Orthorhombic TiVGe4 from first principles

TiVGe4 was derived from TiNbGe4 (F222; itself made from TiSi2 by substitution) by replacing Nb by V.

Method
We optimised the atoms and lattice with plane-wave PBE in Quantum ESPRESSO, keeping the symmetry. For comparison we relaxed it with the machine-learned potential PET-OMAD-S and PBEsol (GPAW).

Computing times, on virtual CPUs of a shared server
Method | k-points | One run
PBE (Quantum ESPRESSO) | 9×9×9 | 3.2 min on 8 CPUs
PBEsol (GPAW) | 9×9×9 | not given
r2SCAN (VASP) | 9×9×9 | not given
PET-OMAD-S | n/a | under 1 s on 1 CPU
One run is the wall time to compute the 6-atom cell from scratch, at fixed geometry with those k-points, plus any analysis of its bands, orbitals and charges, which differs between methods.

The density of states is a broadened average over interpolated bands, and can be 20% or more from the value at the Fermi level itself.

Properties
Property | PBE | PET-OMAD-S | PBEsol
Formation energy (eV/atom) | −0.281 | −0.385 | −0.388
Volume per atom (Å³) | 15.47 | 14.86 | 14.89
Bulk modulus (GPa) | n/a | 127 | n/a
Density of states at E_F (states/eV per atom) | 0.45 | n/a | 0.42
Shear modulus (GPa) | n/a | 92 | n/a
Highest phonon at Γ (cm⁻¹) | n/a | 331 | n/a

It has no band gap in PBE, and the states at the Fermi level are mainly V d and Ti d.

Stability
At 0 K, local-orbital revPBE in the program SIESTA finds no imaginary vibration at the zone centre.

Structure
The crystal is orthorhombic (F222). Its primitive cell in JSON:
{"lattice_angstrom": [[0.0, 4.2748, 4.3649], [2.487, 0.0, 4.3649], [2.487, 4.2748, 0.0]], "species": ["Ti", "Ge", "Ge", "Ge", "Ge", "V"], "fractional": [[0.75, 0.75, 0.75], [0.8318, 0.1682, 0.8318], [0.1682, 0.8318, 0.1682], [0.0834, 0.4166, 0.0834], [0.4166, 0.0834, 0.4166], [0.5, 0.5, 0.5]]}